Relaxed structures: TiSiC2

One point defect at a time was put into strained TiSiC2: C vacancy (next to 4 Ti); C interstitial. The perfect cell has 32 atoms. Its lattice was held, and the atoms relaxed.

TiSiC2 (P3m1), under +2% of biaxial strain in the (0001) plane (on the ordered crystal's own axes), relaxed in PBEsol (VASP):
{"group": "P3m1", "cell": {"a": 3.242, "c": 10.437}, "sites": [["C", "1a", 0, 0, 0.7496], ["C", "1b", "1/3", "2/3", 0.2492], ["C", "1c", "2/3", "1/3", 0.5118], ["C", "1c", "2/3", "1/3", 0.9868], ["Si", "1a", 0, 0, 0.9337], ["Si", "1c", "2/3", "1/3", 0.6931], ["Ti", "1b", "1/3", "2/3", 0.4427], ["Ti", "1c", "2/3", "1/3", 0.1851]]}

A neutral C vacancy (next to 4 Ti) in TiSiC2 (P3m1), under +2% of biaxial strain in the (0001) plane (on the ordered crystal's own axes), 32-atom cell, relaxed in PBEsol (VASP):
{"group": "P3m1", "cell": {"a": 6.485, "c": 10.437}, "sites": [["C", "1a", 0, 0, 0.7508], ["C", "1c", "2/3", "1/3", 0.5105], ["C", "1c", "2/3", "1/3", 0.9869], ["C", "3d", 0.0002, 0.5001, 0.7502], ["C", "3d", 0.1671, 0.3343, 0.9893], ["C", "3d", 0.1687, 0.3374, 0.511], ["C", "3d", 0.3258, 0.1629, 0.2453], ["Si", "1a", 0, 0, 0.9362], ["Si", "1c", "2/3", "1/3", 0.6928], ["Si", "3d", 0.1668, 0.3336, 0.6932], ["Si", "3d", 0.5002, 0.0004, 0.9351], ["Ti", "1b", "1/3", "2/3", 0.4383], ["Ti", "1c", "2/3", "1/3", 0.1844], ["Ti", "3d", 0.1721, 0.3442, 0.1878], ["Ti", "3d", 0.3333, 0.1666, 0.441]]}

A neutral C interstitial in TiSiC2 (P3m1), under +2% of biaxial strain in the (0001) plane (on the ordered crystal's own axes), 32-atom cell, relaxed in PBEsol (VASP):
33
Lattice="-3.2423 5.6157 0 -3.2423 -5.6157 0 0 0 10.437" pbc="T T T"
Ti -3.591 1.652 1.753
Ti -3.345 -3.644 1.955
Ti -4.813 -1.103 1.955
Ti -1.396 -0.824 2.04
C -2.998 -1.749 2.563
C -5.165 0.743 2.622
C -1.86 1.114 2.603
C -3.191 3.42 2.603
C -2.045 2.545 2.93
Ti -3.203 -1.868 4.595
Ti -4.914 0.888 4.645
Ti -1.665 0.993 4.677
Ti -3.199 3.65 4.677
C -1.596 -0.94 5.34
C -3.238 -3.742 5.374
C -4.844 -0.961 5.374
C -3.296 1.823 5.449
Si -1.572 -0.926 7.232
Si -3.204 -3.738 7.259
Si -4.823 -0.934 7.259
Si -3.225 1.863 7.311
C -4.825 -2.804 7.849
C -6.44 0.007 7.854
C -3.196 -0.016 7.853
C -4.838 2.829 7.853
Si -4.815 -2.798 9.754
Si -1.595 -2.758 9.759
Si -6.426 0.015 9.773
Si -3.17 -0.03 9.759
C -3.205 1.875 10.235
C -3.191 -3.723 10.33
C -4.804 -0.929 10.33
C -1.546 -0.911 10.363
